MgAg (P3m1)

The starting structure is that of Ag (P6_3/mmc), with 1/2 of the Ag replaced by Mg in one ordered arrangement.

Method
The geometry is from PBEsol (VASP, 450 eV cutoff) under symmetry constraints. Values from the machine-learned potential SevenNet-0 follow a separate relaxation.

Computing times, on virtual CPUs of a shared server
Method | k-points | Work | Runs | Total CPU time
PBEsol (VASP) | 13×13×1 to 15×15×15 | 3 cells of 2 to 12 atoms, relaxed | 13 | 9.7 min
LAK (VASP) | 13×13×1 to 15×15×15 | 3 cells of 2 to 12 atoms, fixed geometry | 7 | 54 min
SevenNet-0 | n/a | 3 cells of 2 to 12 atoms, relaxed, some with phonons and elastic constants | 110 | 0.8 min
This crystal was computed as one of a series. A total includes any relaxation, mostly from another method's geometry, and further runs for band edges, spin states, other properties or references, whose cells and meshes can differ.

Properties
Property | PBEsol | SevenNet-0
Formation energy (eV/atom) | −0.063 | −0.086
Volume per atom (Å³) | 18.41 | 19.44
Bulk modulus (GPa) | n/a | 56

It has no band gap in PBEsol, and the states at the Fermi level are mainly Ag p and Ag d.

Experiment
A sample of this composition has been made, with a cell that fits Pm-3m (quoted by Chang et al., 1967).

Stability
At 0 K, SevenNet-0 finds no imaginary vibration in a supercell of 48 atoms. In PBEsol another structure, of space group Pm-3m, lies 187 meV/atom lower.

Structure
The crystal is trigonal (P3m1). Its primitive cell in extended XYZ format, in Å:
12
Lattice="1.5068 -2.6099 0 -3.0136 0 0 0 0 -28.0852" pbc="T T T"
Mg 0 0 -0.273
Mg 0 0 -23.065
Mg -1.507 -0.87 -25.708
Mg 0 0 -14.031
Mg 0 0 -9.438
Mg 0 0 -4.844
Ag 0 -1.74 -20.824
Ag 0 0 -18.565
Ag -1.507 -0.87 -16.294
Ag 0 -1.74 -11.733
Ag -1.507 -0.87 -7.137
Ag 0 -1.74 -2.555